Relaxed structures: C6H5BrN2

In C6H5BrN2 at 4 GPa, every Br atom was replaced by F or I. Each began in the structure of C6H5BrN2, and the atoms and the lattice relaxed at 4 GPa within its symmetry.

C6H5BrN2 (P-1), at 4 GPa, relaxed in HSE06+D3 (VASP):
{"group": "P-1", "cell": {"a": 5.684, "b": 7.337, "c": 7.811, "alpha": 65.22, "beta": 71.5, "gamma": 80.11}, "sites": [["Br", "2i", 0.1557, 0.364, 0.7542], ["C", "2i", 0.2351, 0.8799, 0.7771], ["C", "2i", 0.3024, 0.8131, 0.4893], ["C", "2i", 0.3104, 0.862, 0.9349], ["C", "2i", 0.3297, 0.3235, 0.1581], ["C", "2i", 0.3815, 0.7878, 0.6541], ["C", "2i", 0.3952, 0.3153, 0.3149], ["H", "2i", 0.0673, 0.9659, 0.7497], ["H", "2i", 0.1618, 0.4016, 0.1211], ["H", "2i", 0.2082, 0.9253, 0.0401], ["H", "2i", 0.2777, 0.3857, 0.4115], ["H", "2i", 0.4162, 0.2577, 0.9189], ["N", "2i", 0.2339, 0.8555, 0.3529], ["N", "2i", 0.4783, 0.238, 0.0382]]}

C6H5BrN2 (P-1), at 4 GPa, relaxed in r2SCAN+D3(BJ) (our DFT code):
{"group": "P-1", "cell": {"a": 5.584, "b": 7.278, "c": 7.757, "alpha": 65.88, "beta": 71.45, "gamma": 80.87}, "sites": [["Br", "2i", 0.1526, 0.3701, 0.7481], ["C", "2i", 0.2302, 0.8856, 0.7741], ["C", "2i", 0.2973, 0.8708, 0.9359], ["C", "2i", 0.3104, 0.8108, 0.4871], ["C", "2i", 0.3358, 0.3199, 0.1471], ["C", "2i", 0.3829, 0.7887, 0.6546], ["C", "2i", 0.3934, 0.3146, 0.3076], ["H", "2i", 0.0637, 0.9726, 0.7409], ["H", "2i", 0.17, 0.3981, 0.1039], ["H", "2i", 0.1917, 0.9397, 0.0371], ["H", "2i", 0.2704, 0.3883, 0.4011], ["H", "2i", 0.4376, 0.2494, 0.9068], ["N", "2i", 0.2471, 0.853, 0.3475], ["N", "2i", 0.4917, 0.2307, 0.0298]]}

C6H5FN2 (P-1), at 4 GPa, relaxed in HSE06+D3 (VASP):
{"group": "P-1", "cell": {"a": 5.591, "b": 6.55, "c": 7.584, "alpha": 67.34, "beta": 69.8, "gamma": 77.35}, "sites": [["C", "2i", 0.2546, 0.3494, 0.2045], ["C", "2i", 0.2627, 0.8505, 0.8008], ["C", "2i", 0.2974, 0.7949, 0.4967], ["C", "2i", 0.3456, 0.3304, 0.358], ["C", "2i", 0.3704, 0.8243, 0.9468], ["C", "2i", 0.4079, 0.7698, 0.6474], ["F", "2i", 0.2082, 0.3198, 0.7953], ["H", "2i", 0.0672, 0.4334, 0.1973], ["H", "2i", 0.0745, 0.936, 0.8024], ["H", "2i", 0.2297, 0.3884, 0.4791], ["H", "2i", 0.2659, 0.8778, 0.0728], ["H", "2i", 0.2929, 0.2998, 0.9053], ["N", "2i", 0.1935, 0.8201, 0.3815], ["N", "2i", 0.394, 0.2737, 0.0564]]}

C6H5FN2 (P-1), at 4 GPa, relaxed in rVV10 (our DFT code):
{"group": "P-1", "cell": {"a": 5.617, "b": 6.422, "c": 7.555, "alpha": 67.72, "beta": 68.82, "gamma": 77.04}, "sites": [["C", "2i", 0.2449, 0.3547, 0.2133], ["C", "2i", 0.2636, 0.8492, 0.8021], ["C", "2i", 0.3001, 0.7954, 0.4931], ["C", "2i", 0.3378, 0.3333, 0.3669], ["C", "2i", 0.3713, 0.8238, 0.948], ["C", "2i", 0.4116, 0.7674, 0.6437], ["F", "2i", 0.2106, 0.3193, 0.7981], ["H", "2i", 0.0566, 0.4429, 0.2064], ["H", "2i", 0.0732, 0.9355, 0.8075], ["H", "2i", 0.2211, 0.3879, 0.4943], ["H", "2i", 0.267, 0.8772, 0.078], ["H", "2i", 0.3035, 0.2988, 0.9293], ["N", "2i", 0.1891, 0.8273, 0.3806], ["N", "2i", 0.3894, 0.2769, 0.0606]]}

C6H5FN2 (P-1), at 4 GPa, relaxed in r2SCAN+D3(BJ) (our DFT code):
{"group": "P-1", "cell": {"a": 5.553, "b": 6.457, "c": 7.587, "alpha": 66.81, "beta": 69.39, "gamma": 77.92}, "sites": [["C", "2i", 0.2525, 0.3469, 0.203], ["C", "2i", 0.2608, 0.8491, 0.8016], ["C", "2i", 0.3001, 0.7914, 0.4977], ["C", "2i", 0.3418, 0.3306, 0.3567], ["C", "2i", 0.3674, 0.826, 0.9476], ["C", "2i", 0.4093, 0.7675, 0.6482], ["F", "2i", 0.209, 0.3165, 0.7933], ["H", "2i", 0.064, 0.4292, 0.1954], ["H", "2i", 0.0714, 0.9331, 0.8029], ["H", "2i", 0.2233, 0.3887, 0.4776], ["H", "2i", 0.2609, 0.8805, 0.073], ["H", "2i", 0.2945, 0.296, 0.9032], ["N", "2i", 0.1947, 0.8172, 0.3832], ["N", "2i", 0.395, 0.2706, 0.0548]]}

C6H5IN2 (P-1), at 4 GPa, relaxed in HSE06+D3 (VASP):
{"group": "P-1", "cell": {"a": 5.726, "b": 7.736, "c": 7.858, "alpha": 65.64, "beta": 72.17, "gamma": 81.22}, "sites": [["C", "2i", 0.2259, 0.8988, 0.7725], ["C", "2i", 0.2937, 0.8787, 0.934], ["C", "2i", 0.2978, 0.8309, 0.488], ["C", "2i", 0.3647, 0.3128, 0.1414], ["C", "2i", 0.3653, 0.8045, 0.6574], ["C", "2i", 0.4247, 0.3028, 0.3004], ["H", "2i", 0.0682, 0.987, 0.7376], ["H", "2i", 0.1992, 0.9476, 0.0311], ["H", "2i", 0.2057, 0.3916, 0.097], ["H", "2i", 0.3114, 0.3745, 0.3912], ["H", "2i", 0.4532, 0.2444, 0.9078], ["I", "2i", 0.1419, 0.3839, 0.7397], ["N", "2i", 0.2459, 0.873, 0.3452], ["N", "2i", 0.4932, 0.7757, 0.9707]]}

C6H5IN2 (P-1), at 4 GPa, relaxed in rVV10 (our DFT code):
{"group": "P-1", "cell": {"a": 5.642, "b": 7.743, "c": 7.859, "alpha": 66.07, "beta": 71.63, "gamma": 82.27}, "sites": [["C", "2i", 0.2194, 0.9003, 0.7767], ["C", "2i", 0.2847, 0.8831, 0.9394], ["C", "2i", 0.2973, 0.8287, 0.4912], ["C", "2i", 0.3622, 0.8046, 0.6612], ["C", "2i", 0.3664, 0.3088, 0.1352], ["C", "2i", 0.4255, 0.3016, 0.2945], ["H", "2i", 0.0611, 0.9875, 0.74], ["H", "2i", 0.1903, 0.9555, 0.0343], ["H", "2i", 0.2066, 0.3865, 0.0898], ["H", "2i", 0.3098, 0.3752, 0.3842], ["H", "2i", 0.4628, 0.2368, 0.8992], ["I", "2i", 0.1393, 0.3881, 0.7328], ["N", "2i", 0.2479, 0.8722, 0.3462], ["N", "2i", 0.4886, 0.7825, 0.9768]]}

C6H5IN2 (P-1), at 4 GPa, relaxed in r2SCAN+D3(BJ) (our DFT code):
{"group": "P-1", "cell": {"a": 5.657, "b": 7.7, "c": 7.821, "alpha": 66.07, "beta": 71.65, "gamma": 81.74}, "sites": [["C", "2i", 0.2219, 0.9034, 0.7733], ["C", "2i", 0.2857, 0.8858, 0.9363], ["C", "2i", 0.3005, 0.8298, 0.4892], ["C", "2i", 0.3642, 0.8059, 0.6594], ["C", "2i", 0.3693, 0.3094, 0.1351], ["C", "2i", 0.426, 0.3021, 0.2951], ["H", "2i", 0.0653, 0.992, 0.7357], ["H", "2i", 0.1902, 0.9581, 0.0313], ["H", "2i", 0.2115, 0.3882, 0.0882], ["H", "2i", 0.3112, 0.377, 0.3837], ["H", "2i", 0.4663, 0.2364, 0.9007], ["I", "2i", 0.1399, 0.3869, 0.7369], ["N", "2i", 0.2526, 0.8706, 0.3446], ["N", "2i", 0.4858, 0.7826, 0.9756]]}
